Relaxed structures: HfSn2PtSe8

In HfSn2PtSe8, every Se atom was replaced by S or Te. Each began in the structure of HfSn2PtSe8, and the atoms and the lattice relaxed within its symmetry.

HfSn2PtSe8 (P2/m), relaxed in r2SCAN+D3(BJ) (VASP):
{"group": "P2/m", "cell": {"a": 6.178, "b": 7.465, "c": 6.575, "beta": 90.35}, "sites": [["Hf", "1c", 0, 0, 0.5], ["Pt", "1f", 0, 0.5, 0.5], ["Se", "2m", 0.2577, 0, 0.1705], ["Se", "2n", 0.239, 0.5, 0.1935], ["Se", "4o", 0.2441, 0.2634, 0.6604], ["Sn", "2i", 0, 0.2513, 0]]}

HfSn2PtS8 (P2/m), relaxed in rev-vdW-DF2 (VASP):
{"group": "P2/m", "cell": {"a": 5.831, "b": 7.181, "c": 6.337, "beta": 90.24}, "sites": [["Hf", "1c", 0, 0, 0.5], ["Pt", "1f", 0, 0.5, 0.5], ["S", "2m", 0.2571, 0, 0.1703], ["S", "2n", 0.2386, 0.5, 0.1941], ["S", "4o", 0.2439, 0.2638, 0.6598], ["Sn", "2i", 0, 0.2513, 0]]}

HfSn2PtTe8 (P2/m), unstable to distortion according to a learned potential, relaxed in rev-vdW-DF2 (VASP) (doubtful: it relaxed to a cell whose proportions differ from the given one's by over 8%):
{"group": "P2/m", "cell": {"a": 6.118, "b": 8.022, "c": 7.397, "beta": 91.0}, "sites": [["Hf", "1c", 0, 0, 0.5], ["Pt", "1f", 0, 0.5, 0.5], ["Sn", "2i", 0, 0.2495, 0], ["Te", "2m", 0.2886, 0, 0.8115], ["Te", "2n", 0.262, 0.5, 0.8004], ["Te", "4o", 0.2653, 0.2621, 0.3482]]}

HfSn2PtS8 (P2/m), held on the lattice of HfSn2PtSe8, relaxed in r2SCAN+D3(BJ) (VASP):
{"group": "P2/m", "cell": {"a": 6.175, "b": 7.472, "c": 6.573, "beta": 90.4}, "sites": [["Hf", "1c", 0, 0, 0.5], ["Pt", "1f", 0, 0.5, 0.5], ["S", "2m", 0.2287, 0, 0.1668], ["S", "2n", 0.214, 0.5, 0.1958], ["S", "4o", 0.2169, 0.2647, 0.6584], ["Sn", "2i", 0, 0.2525, 0]]}

HfSn2PtS8 (P2/m), held on the lattice of HfSn2PtSe8, relaxed in rev-vdW-DF2 (VASP):
{"group": "P2/m", "cell": {"a": 6.073, "b": 7.504, "c": 6.643, "beta": 90.3}, "sites": [["Hf", "1c", 0, 0, 0.5], ["Pt", "1f", 0, 0.5, 0.5], ["S", "2m", 0.2351, 0, 0.1689], ["S", "2n", 0.2193, 0.5, 0.1981], ["S", "4o", 0.2227, 0.2643, 0.6565], ["Sn", "2i", 0, 0.2522, 0]]}
